Crystal record: InFeRh4Al2 (P4/mmm)

InFeRh4Al2 was modelled from MgFeRh4Al2 (P4/mmm) by replacing Mg by In.

How was it computed?
Structure relaxed by r2SCAN in our DFT code. Relaxed separately: PBEsol (our DFT code) and the machine-learned potential MACE-MPA-0.

Computing times, on virtual CPUs of a shared AMD EPYC server
Method | k-points | One run
r2SCAN (our DFT code) | 8×8×6 | 95 s on 1 CPU
PBEsol (our DFT code) | 8×8×6 | 75 s on 1 CPU
r2SCAN+SOC (VASP) | 8×8×6 | not given
r2SCAN+rVV10 (our DFT code) | 8×8×6 | 59 s on 1 CPU
MACE-MPA-0 | n/a | under 1 s on 1 CPU
PBEsol+DMFT (w2dynamics) | 10×10×8 | not given
One run is the wall time to compute the 8-atom cell from scratch, at fixed geometry with those k-points, plus any analysis of its bands, orbitals and charges, which differs between methods. DMFT's k-points and times are for primitive cells, which can have fewer atoms, and one run covers its bands and all the iterations of its loop.

The density of states is a broadened average over interpolated bands, and can be 20% or more from the value at the Fermi level itself. Bulk InFeRh4Al2 was computed with parallel spins. At its relaxed geometry under PBEsol, the lower of two antiparallel starts ends about 15 meV per magnetic atom lower, so the moment, gap and stability given are not the ground state's.

Where are the atoms?
The crystal is tetragonal, P4/mmm (No. 123), with a = 4.306 Å, c = 6.093 Å. Its sites are In 1a (0, 0, 0); Al 1b (0, 0, 1/2), 1c (1/2, 1/2, 0); Fe 1d (1/2, 1/2, 1/2); Rh 4i (0, 1/2, 0.261).

What is known of its stability?
At 0 K, PBEsol finds no imaginary vibration at the zone centre.

What does the calculation predict?
Formation energy (eV/atom): r2SCAN gives −0.724, PBEsol gives −0.606, MACE-MPA-0 gives −0.632
Spin moment per atom (μB): r2SCAN gives 0.56, PBEsol gives 0.51
Volume per atom (Å³): r2SCAN gives 14.12, PBEsol gives 13.93, MACE-MPA-0 gives 14.46
Bulk modulus (GPa): r2SCAN gives 202, PBEsol gives 205, MACE-MPA-0 gives 191
Density of states at E_F (states/eV per atom): r2SCAN gives 0.48, PBEsol gives 0.58
Shear modulus (GPa): r2SCAN gives 81, PBEsol gives 81, MACE-MPA-0 gives 75

It has no band gap in r2SCAN, and the states at the Fermi level are mainly Rh d and Fe d. Dynamical mean-field theory (PBEsol+DMFT in w2dynamics; U = 6.6 eV and J = 0.82 eV on Fe d; U = 4.5 eV and J = 0.67 eV on Rh d) describes the paramagnet at 600 K. Such results depend on U and J. The paramagnet is a bad metal, in which d electrons of Fe scatter too strongly to form quasiparticles, so it has no mass enhancement. It has unscreened d moments of up to 3.0 μB.